Relaxed structures: Y3RhPd2In2Sn

One point defect at a time was put into Y3RhPd2In2Sn: Y vacancy (site 2 of 2); Sn-on-In antisite. The perfect cell has 27 atoms. Its lattice was held, and the atoms relaxed.

Y3RhPd2In2Sn (Cm), relaxed in r2SCAN:
{"group": "Cm", "cell": {"a": 7.681, "b": 13.256, "c": 3.804, "beta": 90.0}, "sites": [["In", "4b", 0.2714, 0.1292, 0.4999], ["Pd", "4b", 0.4003, 0.3339, 0.5], ["Rh", "2a", 0.4106, 0, 0], ["Sn", "2a", 0.1604, 0.5, 0.5001], ["Y", "2a", 0.4992, 0.5, 0.9997], ["Y", "4b", 0.1035, 0.2986, 0.0001]]}

Y3RhPd2In2Sn (Cm), relaxed in PBEsol:
{"group": "Cm", "cell": {"a": 7.608, "b": 13.159, "c": 3.759, "beta": 90.0}, "sites": [["In", "4b", 0.2713, 0.13, 0.5], ["Pd", "4b", 0.4003, 0.3342, 0.5], ["Rh", "2a", 0.409, 0, 0.9999], ["Sn", "2a", 0.1612, 0.5, 0.4999], ["Y", "2a", 0.4998, 0.5, 0.0003], ["Y", "4b", 0.1036, 0.2986, 0.9999]]}

A neutral Y vacancy (site 2 of 2) in Y3RhPd2In2Sn (Cm), 27-atom cell, relaxed in r2SCAN:
26
Lattice="3.8036 0 -7.6805 -3.8036 6.6278 -3.8403 3.8036 6.6278 3.8403" pbc="T T T"
In 1.844 4.945 -9.417
In 1.669 8.325 -9.277
Rh -0.259 6.491 -8.456
Y 3.806 4.088 -6.951
Y 3.821 9.226 -6.914
Sn 1.699 6.722 -6.553
Sn -1.826 6.696 -6.327
In 1.698 11.281 -5.743
In 1.974 1.846 -5.572
Pd 5.729 4.463 -4.692
Pd 1.851 4.552 -4.64
Pd 5.74 8.844 -4.649
Pd 1.908 8.75 -4.54
Y 3.831 6.651 -3.932
Y 7.556 6.595 -3.819
Y 0.008 6.638 -3.711
Y 3.752 10.599 -3.088
Y 0.109 2.704 -3.004
Y 0.052 10.549 -2.978
In 2.122 4.876 -1.774
In 2.031 8.274 -1.691
Pd 1.87 2.228 -0.651
Rh 4.051 6.618 -0.699
Rh -0.025 6.672 -0.703
Pd 1.934 11.02 -0.72
Sn 2.011 6.639 1.121

A neutral Y vacancy (site 2 of 2) in Y3RhPd2In2Sn (Cm), 27-atom cell, relaxed in PBEsol:
26
Lattice="3.7591 0 -7.608 -3.7591 6.5795 -3.804 3.7591 6.5795 3.804" pbc="T T T"
In 1.839 4.889 -9.334
In 1.652 8.277 -9.193
Rh -0.254 6.418 -8.397
Y 3.713 13.118 -7.58
Y 3.761 4.061 -6.872
Y 3.778 9.168 -6.844
Sn 1.67 6.681 -6.481
Sn -1.799 6.654 -6.265
In 1.655 11.18 -5.699
In 1.956 1.84 -5.519
Pd 5.657 4.43 -4.651
Pd 1.827 4.524 -4.601
Pd 5.688 8.777 -4.6
Pd 1.875 8.682 -4.5
Y 3.79 6.608 -3.893
Y 0.002 6.602 -3.671
Y 3.71 10.516 -3.069
Y 0.109 2.687 -2.979
Y 0.052 10.471 -2.948
In 2.088 4.834 -1.758
In 2.005 8.227 -1.676
Rh -0.025 6.621 -0.691
Rh 3.999 6.571 -0.699
Pd 1.923 10.947 -0.717
Pd 1.846 2.209 -0.637
Sn 1.992 6.596 1.124

A neutral Sn-on-In antisite in Y3RhPd2In2Sn (Cm), 27-atom cell, relaxed in r2SCAN:
27
Lattice="3.8036 0 -7.6805 -3.8036 6.6278 -3.8403 3.8036 6.6278 3.8403" pbc="T T T"
In 1.881 4.842 -9.473
Sn 1.888 8.403 -9.478
Rh 0.149 6.665 -8.385
Y 3.765 3.96 -6.899
Y 3.775 9.289 -6.909
Sn -1.815 6.629 -6.487
Sn 1.884 6.627 -6.36
In 1.94 1.674 -5.576
In 1.984 11.584 -5.582
Pd 1.888 4.409 -4.588
Pd 5.702 4.436 -4.611
Pd 1.909 8.846 -4.587
Pd 5.689 8.801 -4.606
Y -0.026 6.632 -3.81
Y 3.809 6.613 -3.809
Y 0.02 10.616 -3.066
Y 0.011 2.631 -3.045
Y 3.822 2.726 -3.022
Y 3.823 10.553 -3.031
In 1.839 4.943 -1.732
In 1.882 8.304 -1.735
Pd 1.912 2.208 -0.77
Pd 1.918 11.045 -0.783
Rh 3.816 6.613 -0.671
Rh -0.16 6.657 -0.701
Sn 1.831 6.615 1.187
Y 3.819 6.628 3.776

A neutral Sn-on-In antisite in Y3RhPd2In2Sn (Cm), 27-atom cell, relaxed in PBEsol:
27
Lattice="3.7591 0 -7.608 -3.7591 6.5795 -3.804 3.7591 6.5795 3.804" pbc="T T T"
In 1.861 4.803 -9.383
Sn 1.868 8.346 -9.385
Rh 0.135 6.613 -8.318
Y 3.723 3.93 -6.833
Y 3.732 9.224 -6.841
Sn -1.798 6.583 -6.416
Sn 1.863 6.58 -6.3
In 1.914 1.676 -5.525
In 1.955 11.487 -5.533
Pd 5.634 4.405 -4.57
Pd 5.622 8.734 -4.564
Pd 1.867 4.381 -4.543
Pd 1.886 8.779 -4.543
Y -0.023 6.582 -3.773
Y 3.763 6.566 -3.771
Y 0.009 2.615 -3.015
Y 3.777 2.704 -2.992
Y 0.017 10.536 -3.033
Y 3.778 10.478 -3.003
In 1.822 4.895 -1.716
In 1.86 8.256 -1.72
Pd 1.89 2.189 -0.76
Pd 1.897 10.968 -0.777
Rh -0.146 6.604 -0.704
Rh 3.771 6.565 -0.674
Sn 1.812 6.569 1.186
Y 3.774 6.579 3.743
